Crystal record: Cd3ZnSe2Te2 (R3m)

The starting structure is that of CdTe (F-43m), with 1/4 of the Cd replaced by Zn and 1/2 of the Te replaced by Se in one ordered arrangement.

How was it computed?
We optimised the atoms and lattice with plane-wave r2SCAN, keeping the symmetry. For comparison we relaxed it with the hybrid HSE06 and PBEsol.

Computing times, on virtual CPUs of a shared AMD EPYC server
Method | k-points | One run
r2SCAN | 7×7×7 | 2.1 min on 1 CPU
PBEsol | 7×7×7 | 73 s on 1 CPU
r2SCAN+SOC | 7×7×7 | 88 s on 4 CPUs
PBEsol0 | 4×4×4 | 1.7 min on 2 CPUs
HSE06 | 4×4×4 | 89 s on 2 CPUs
One run is the wall time to compute the 8-atom cell from scratch, at fixed geometry with those k-points, plus any analysis of its bands, orbitals and charges, which differs between methods. Semilocal runs correct the energies, forces and stresses of PBEsol0 and HSE06 for a coarse k-mesh, and a single run's time leaves them out.

Spin-orbit coupling is left out of the properties listed below, though the crystal holds Te. The HSE06 k-mesh is coarse, which can put its gap about 0.1 eV off.

What does the calculation predict?
Property | r2SCAN | HSE06 | PBEsol
Band gap (eV) | 0.69 | 1.09 | 0.20
Formation energy (eV/atom) | −0.649 | −0.675 | −0.466
Volume per atom (Å³) | 30.32 | 30.53 | 29.52
Bulk modulus (GPa) | n/a | n/a | 48
Harmonic-mean electron mass (m_e) | 0.095 | 0.109 | n/a
Harmonic-mean hole mass (m_e) | 0.27 | 0.29 | n/a

In r2SCAN the gap is direct; the valence edge is mainly Te p. The hybrid PBEsol0 in a DFT program disagrees on the band gap, giving 1.68 eV.

What is known of its stability?
At 0 K, r2SCAN finds no imaginary vibration at the zone centre.

Where are the atoms?
The crystal is trigonal (R3m). Its primitive cell in POSCAR format:
Cd3ZnSe2Te2
1.0
-2.2032 3.8161 0
2.2032 3.8161 0
-2.2032 -1.272 -14.423
Zn Se Cd Te
1 2 3 2
Direct
0.2506 0.4988 0.2482
0.4358 0.1283 0.6924
0.6885 0.6231 0.9346
0.0022 0.9957 0.9935
0.497 0.006 0.509
0.7499 0.5002 0.7503
0.9366 0.1269 0.1903
0.1895 0.621 0.4315

Zn has 4 Te at 2.64 to 2.68 Å.